Relaxed structures: Sn2GeSi2

A uniaxial stress strained Sn2GeSi2 along [100]. Positive strain is tensile. Indices refer to the conventional cell of the ordered crystal (Imm2). The atoms and the rest of the lattice relaxed, so that the only stress is the imposed one.

Sn2GeSi2 (Imm2), relaxed in LAK (VASP):
{"group": "Imm2", "cell": {"a": 4.208, "b": 4.266, "c": 30.455}, "sites": [["Ge", "2b", 0, 0.5, 0.7459], ["Ge", "2b", 0, 0.5, 0.9541], ["Si", "2a", 0, 0, 0.2903], ["Si", "2a", 0, 0, 0.4983], ["Si", "2a", 0, 0, 0.7016], ["Si", "2b", 0, 0.5, 0.1599], ["Sn", "2a", 0, 0, 0.1095], ["Sn", "2a", 0, 0, 0.9013], ["Sn", "2b", 0, 0.5, 0.3405], ["Sn", "2b", 0, 0.5, 0.5486]]}

Sn2GeSi2 (Imm2), relaxed in LDA (CP2K):
{"group": "Imm2", "cell": {"a": 4.097, "b": 4.142, "c": 29.306}, "sites": [["Ge", "2b", 0, 0.5, 0.7462], ["Ge", "2b", 0, 0.5, 0.9536], ["Si", "2a", 0, 0, 0.2909], ["Si", "2a", 0, 0, 0.4983], ["Si", "2a", 0, 0, 0.7018], ["Si", "2b", 0, 0.5, 0.1593], ["Sn", "2a", 0, 0, 0.1087], ["Sn", "2a", 0, 0, 0.9012], ["Sn", "2b", 0, 0.5, 0.3414], ["Sn", "2b", 0, 0.5, 0.5487]]}

Sn2GeSi2 (Imm2), -1.2% uniaxial strain along [100], relaxed in r2SCAN (our DFT code):
{"group": "Imm2", "cell": {"a": 4.102, "b": 4.211, "c": 30.041}, "sites": [["Ge", "2a", 0, 0, 0.7458], ["Ge", "2a", 0, 0, 0.9537], ["Si", "2a", 0, 0, 0.1596], ["Si", "2b", 0, 0.5, 0.2906], ["Si", "2b", 0, 0.5, 0.4983], ["Si", "2b", 0, 0.5, 0.7021], ["Sn", "2a", 0, 0, 0.3405], ["Sn", "2a", 0, 0, 0.5482], ["Sn", "2b", 0, 0.5, 0.1095], ["Sn", "2b", 0, 0.5, 0.9017]]}

Sn2GeSi2 (Imm2), -1.2% uniaxial strain along [100], relaxed in PBEsol (our DFT code):
{"group": "Imm2", "cell": {"a": 4.083, "b": 4.216, "c": 29.94}, "sites": [["Ge", "2b", 0, 0.5, 0.7454], ["Ge", "2b", 0, 0.5, 0.9537], ["Si", "2a", 0, 0, 0.2903], ["Si", "2a", 0, 0, 0.4985], ["Si", "2a", 0, 0, 0.7023], ["Si", "2b", 0, 0.5, 0.1599], ["Sn", "2a", 0, 0, 0.1101], ["Sn", "2a", 0, 0, 0.9018], ["Sn", "2b", 0, 0.5, 0.3399], ["Sn", "2b", 0, 0.5, 0.5482]]}

Sn2GeSi2 (Imm2), -1.2% uniaxial strain along [100], relaxed in LDA (CP2K):
{"group": "Imm2", "cell": {"a": 4.049, "b": 4.147, "c": 29.433}, "sites": [["Ge", "2b", 0, 0.5, 0.746], ["Ge", "2b", 0, 0.5, 0.9534], ["Si", "2a", 0, 0, 0.2911], ["Si", "2a", 0, 0, 0.4984], ["Si", "2a", 0, 0, 0.702], ["Si", "2b", 0, 0.5, 0.1591], ["Sn", "2a", 0, 0, 0.1089], ["Sn", "2a", 0, 0, 0.9015], ["Sn", "2b", 0, 0.5, 0.3411], ["Sn", "2b", 0, 0.5, 0.5485]]}

Sn2GeSi2 (Imm2), +1.2% uniaxial strain along [100], relaxed in r2SCAN (our DFT code):
{"group": "Imm2", "cell": {"a": 4.202, "b": 4.203, "c": 29.788}, "sites": [["Ge", "2b", 0, 0.5, 0.7461], ["Ge", "2b", 0, 0.5, 0.954], ["Si", "2a", 0, 0, 0.2903], ["Si", "2a", 0, 0, 0.498], ["Si", "2a", 0, 0, 0.7018], ["Si", "2b", 0, 0.5, 0.1599], ["Sn", "2a", 0, 0, 0.1091], ["Sn", "2a", 0, 0, 0.9012], ["Sn", "2b", 0, 0.5, 0.3409], ["Sn", "2b", 0, 0.5, 0.5487]]}

Sn2GeSi2 (Imm2), +1.2% uniaxial strain along [100], relaxed in PBEsol (our DFT code):
{"group": "Imm2", "cell": {"a": 4.182, "b": 4.196, "c": 29.674}, "sites": [["Ge", "2a", 0, 0, 0.7458], ["Ge", "2a", 0, 0, 0.9541], ["Si", "2a", 0, 0, 0.1602], ["Si", "2b", 0, 0.5, 0.29], ["Si", "2b", 0, 0.5, 0.4981], ["Si", "2b", 0, 0.5, 0.7018], ["Sn", "2a", 0, 0, 0.3405], ["Sn", "2a", 0, 0, 0.5487], ["Sn", "2b", 0, 0.5, 0.1095], ["Sn", "2b", 0, 0.5, 0.9012]]}

Sn2GeSi2 (Imm2), +1.2% uniaxial strain along [100], relaxed in LDA (CP2K):
{"group": "Imm2", "cell": {"a": 4.139, "b": 4.147, "c": 29.173}, "sites": [["Ge", "2a", 0, 0, 0.5463], ["Ge", "2a", 0, 0, 0.7537], ["Si", "2a", 0, 0, 0.3405], ["Si", "2b", 0, 0.5, 0.2984], ["Si", "2b", 0, 0.5, 0.5019], ["Si", "2b", 0, 0.5, 0.7093], ["Sn", "2a", 0, 0, 0.1585], ["Sn", "2a", 0, 0, 0.9511], ["Sn", "2b", 0, 0.5, 0.099], ["Sn", "2b", 0, 0.5, 0.8915]]}

Sn2GeSi2 (Imm2), +2.4% uniaxial strain along [100], relaxed in r2SCAN (our DFT code):
{"group": "Imm2", "cell": {"a": 4.201, "b": 4.251, "c": 29.656}, "sites": [["Ge", "2b", 0, 0.5, 0.5459], ["Ge", "2b", 0, 0.5, 0.7538], ["Si", "2a", 0, 0, 0.2983], ["Si", "2a", 0, 0, 0.5021], ["Si", "2a", 0, 0, 0.7099], ["Si", "2b", 0, 0.5, 0.3399], ["Sn", "2a", 0, 0, 0.099], ["Sn", "2a", 0, 0, 0.8911], ["Sn", "2b", 0, 0.5, 0.1589], ["Sn", "2b", 0, 0.5, 0.9511]]}

Sn2GeSi2 (Imm2), +2.4% uniaxial strain along [100], relaxed in PBEsol (our DFT code):
{"group": "Imm2", "cell": {"a": 4.191, "b": 4.231, "c": 29.53}, "sites": [["Ge", "2a", 0, 0, 0.5458], ["Ge", "2a", 0, 0, 0.754], ["Si", "2a", 0, 0, 0.3395], ["Si", "2b", 0, 0.5, 0.2983], ["Si", "2b", 0, 0.5, 0.502], ["Si", "2b", 0, 0.5, 0.7103], ["Sn", "2a", 0, 0, 0.1593], ["Sn", "2a", 0, 0, 0.951], ["Sn", "2b", 0, 0.5, 0.099], ["Sn", "2b", 0, 0.5, 0.8907]]}

Sn2GeSi2 (Imm2), +2.4% uniaxial strain along [100], relaxed in LAK (VASP):
{"group": "Imm2", "cell": {"a": 4.262, "b": 4.309, "c": 30.218}, "sites": [["Ge", "2a", 0, 0, 0.5457], ["Ge", "2a", 0, 0, 0.754], ["Si", "2a", 0, 0, 0.3399], ["Si", "2b", 0, 0.5, 0.2985], ["Si", "2b", 0, 0.5, 0.5018], ["Si", "2b", 0, 0.5, 0.71], ["Sn", "2a", 0, 0, 0.1591], ["Sn", "2a", 0, 0, 0.951], ["Sn", "2b", 0, 0.5, 0.0991], ["Sn", "2b", 0, 0.5, 0.8909]]}

Sn2GeSi2 (Imm2), +2.4% uniaxial strain along [100], relaxed in LDA (CP2K):
{"group": "Imm2", "cell": {"a": 4.135, "b": 4.196, "c": 29.036}, "sites": [["Ge", "2b", 0, 0.5, 0.5461], ["Ge", "2b", 0, 0.5, 0.7536], ["Si", "2a", 0, 0, 0.2985], ["Si", "2a", 0, 0, 0.502], ["Si", "2a", 0, 0, 0.7095], ["Si", "2b", 0, 0.5, 0.3403], ["Sn", "2a", 0, 0, 0.0992], ["Sn", "2a", 0, 0, 0.8917], ["Sn", "2b", 0, 0.5, 0.1583], ["Sn", "2b", 0, 0.5, 0.9508]]}

Sn2GeSi2 (Imm2), +2.4% uniaxial strain along [100], other dimensions held, relaxed in r2SCAN (our DFT code):
{"group": "Imm2", "cell": {"a": 4.206, "b": 4.251, "c": 29.912}, "sites": [["Ge", "2a", 0, 0, 0.5459], ["Ge", "2a", 0, 0, 0.7538], ["Si", "2a", 0, 0, 0.3401], ["Si", "2b", 0, 0.5, 0.2983], ["Si", "2b", 0, 0.5, 0.502], ["Si", "2b", 0, 0.5, 0.7098], ["Sn", "2a", 0, 0, 0.1588], ["Sn", "2a", 0, 0, 0.9511], ["Sn", "2b", 0, 0.5, 0.099], ["Sn", "2b", 0, 0.5, 0.8912]]}

Sn2GeSi2 (Imm2), +2.4% uniaxial strain along [100], other dimensions held, relaxed in PBEsol (our DFT code):
{"group": "Imm2", "cell": {"a": 4.205, "b": 4.231, "c": 29.81}, "sites": [["Ge", "2b", 0, 0.5, 0.5459], ["Ge", "2b", 0, 0.5, 0.754], ["Si", "2a", 0, 0, 0.2983], ["Si", "2a", 0, 0, 0.5019], ["Si", "2a", 0, 0, 0.7101], ["Si", "2b", 0, 0.5, 0.3397], ["Sn", "2a", 0, 0, 0.0989], ["Sn", "2a", 0, 0, 0.8908], ["Sn", "2b", 0, 0.5, 0.1592], ["Sn", "2b", 0, 0.5, 0.9511]]}

Sn2GeSi2 (Imm2), +2.4% uniaxial strain along [100], other dimensions held, relaxed in LDA (CP2K):
{"group": "Imm2", "cell": {"a": 4.141, "b": 4.196, "c": 29.301}, "sites": [["Ge", "2b", 0, 0.5, 0.5462], ["Ge", "2b", 0, 0.5, 0.7536], ["Si", "2a", 0, 0, 0.2985], ["Si", "2a", 0, 0, 0.5019], ["Si", "2a", 0, 0, 0.7094], ["Si", "2b", 0, 0.5, 0.3404], ["Sn", "2a", 0, 0, 0.0992], ["Sn", "2a", 0, 0, 0.8918], ["Sn", "2b", 0, 0.5, 0.1582], ["Sn", "2b", 0, 0.5, 0.9509]]}
